Relaxed structures: Sc2GaAlN4

Biaxial strain was applied to Sc2GaAlN4 in the (001) plane. Positive strain is tensile. Indices refer to the conventional cell of the ordered crystal (Cm). The atoms and the rest of the lattice relaxed, so that the only stress is the imposed one.

Sc2GaAlN4 (Cm), -1.5% biaxial strain in the (001) plane, relaxed in PBE (VASP):
{"group": "Cm", "cell": {"a": 10.071, "b": 3.038, "c": 5.421, "beta": 98.32}, "sites": [["Al", "2a", 0.2492, 0.5, 0.2538], ["Ga", "2a", 0.0055, 0, 0.011], ["N", "2a", 0.1212, 0.5, 0.8916], ["N", "2a", 0.1328, 0, 0.361], ["N", "2a", 0.3691, 0.5, 0.6052], ["N", "2a", 0.3704, 0, 0.1269], ["Sc", "2a", 0.2522, 0, 0.7596], ["Sc", "2a", 0.4996, 0, 0.4909]]}

Sc2GaAlN4 (Cm), -3% biaxial strain in the (001) plane, relaxed in PBE (VASP):
{"group": "Cm", "cell": {"a": 9.918, "b": 2.992, "c": 5.511, "beta": 97.25}, "sites": [["Al", "2a", 0.2519, 0.5, 0.2595], ["Ga", "2a", 0.0078, 0, 0.0203], ["N", "2a", 0.1179, 0.5, 0.8853], ["N", "2a", 0.1328, 0, 0.3569], ["N", "2a", 0.3656, 0.5, 0.5964], ["N", "2a", 0.3706, 0, 0.125], ["Sc", "2a", 0.0003, 0.5, 0.4928], ["Sc", "2a", 0.2529, 0, 0.7639]]}

Sc2GaAlN4 (Cm), -4.5% biaxial strain in the (001) plane, relaxed in PBE (VASP):
{"group": "Cm", "cell": {"a": 9.769, "b": 2.945, "c": 5.705, "beta": 94.96}, "sites": [["Al", "2a", 0.2583, 0.5, 0.2744], ["Ga", "2a", 0.0123, 0, 0.032], ["N", "2a", 0.1094, 0.5, 0.8649], ["N", "2a", 0.1314, 0, 0.3452], ["N", "2a", 0.3604, 0.5, 0.5863], ["N", "2a", 0.3693, 0, 0.1229], ["Sc", "2a", 0.0032, 0.5, 0.4987], ["Sc", "2a", 0.2557, 0, 0.7756]]}

Sc2GaAlN4 (Cm), -4.5% biaxial strain in the (001) plane, other dimensions held, relaxed in PBE (VASP):
{"group": "Cm", "cell": {"a": 9.764, "b": 2.945, "c": 5.354, "beta": 98.77}, "sites": [["Al", "2a", 0.2492, 0.5, 0.2511], ["Ga", "2a", 0.0025, 0, 0.0071], ["N", "2a", 0.1208, 0.5, 0.8927], ["N", "2a", 0.1339, 0, 0.3607], ["N", "2a", 0.3699, 0, 0.1286], ["N", "2a", 0.3708, 0.5, 0.6096], ["Sc", "2a", 0.0013, 0.5, 0.491], ["Sc", "2a", 0.2516, 0, 0.7592]]}
